Relaxed structures: Sr2NiTeO6

In Sr2NiTeO6, every Ni atom was replaced by Co or Pd. Each began in the structure of Sr2NiTeO6, and the atoms and the lattice relaxed within its symmetry.

Sr2NiTeO6 (I4/m), spin-polarized, not the ground state, relaxed in PBE (CP2K):
{"group": "I4/m", "cell": {"a": 5.615, "c": 8.282}, "sites": [["Ni", "2a", 0, 0, 0], ["O", "4e", 0, 0, 0.2577], ["O", "8h", 0.1936, 0.2989, 0.5], ["Sr", "4d", 0, 0.5, 0.25], ["Te", "2b", 0, 0, 0.5]]}

Sr2CoTeO6 (I4/m), spin-polarized, relaxed in PBE (CP2K):
{"group": "I4/m", "cell": {"a": 5.674, "c": 8.197}, "sites": [["Co", "2a", 0, 0, 0], ["O", "4e", 0, 0, 0.2517], ["O", "8h", 0.1977, 0.2971, 0.5], ["Sr", "4d", 0, 0.5, 0.25], ["Te", "2b", 0, 0, 0.5]]}

Sr2PdTeO6 (I4/m), unstable to distortion according to a learned potential, relaxed in PBE (CP2K):
{"group": "I4/m", "cell": {"a": 5.522, "c": 9.247}, "sites": [["O", "4e", 0, 0, 0.284], ["O", "8h", 0.1729, 0.3242, 0.5], ["Pd", "2a", 0, 0, 0], ["Sr", "4d", 0, 0.5, 0.25], ["Te", "2b", 0, 0, 0.5]]}

Sr2PdTeO6 (I4/m), held on the lattice of Sr2NiTeO6, relaxed in PBEsol (VASP):
{"group": "I4/m", "cell": {"a": 5.514, "c": 8.071}, "sites": [["O", "4e", 0, 0, 0.2601], ["O", "8h", 0.1903, 0.2992, 0.5], ["Pd", "2a", 0, 0, 0], ["Sr", "4d", 0, 0.5, 0.25], ["Te", "2b", 0, 0, 0.5]]}

Sr2PdTeO6 (I4/m), held on the lattice of Sr2NiTeO6, relaxed in PBE (CP2K):
{"group": "I4/m", "cell": {"a": 5.616, "c": 8.277}, "sites": [["O", "4e", 0, 0, 0.257], ["O", "8h", 0.1897, 0.3085, 0.5], ["Pd", "2a", 0, 0, 0], ["Sr", "4d", 0, 0.5, 0.25], ["Te", "2b", 0, 0, 0.5]]}
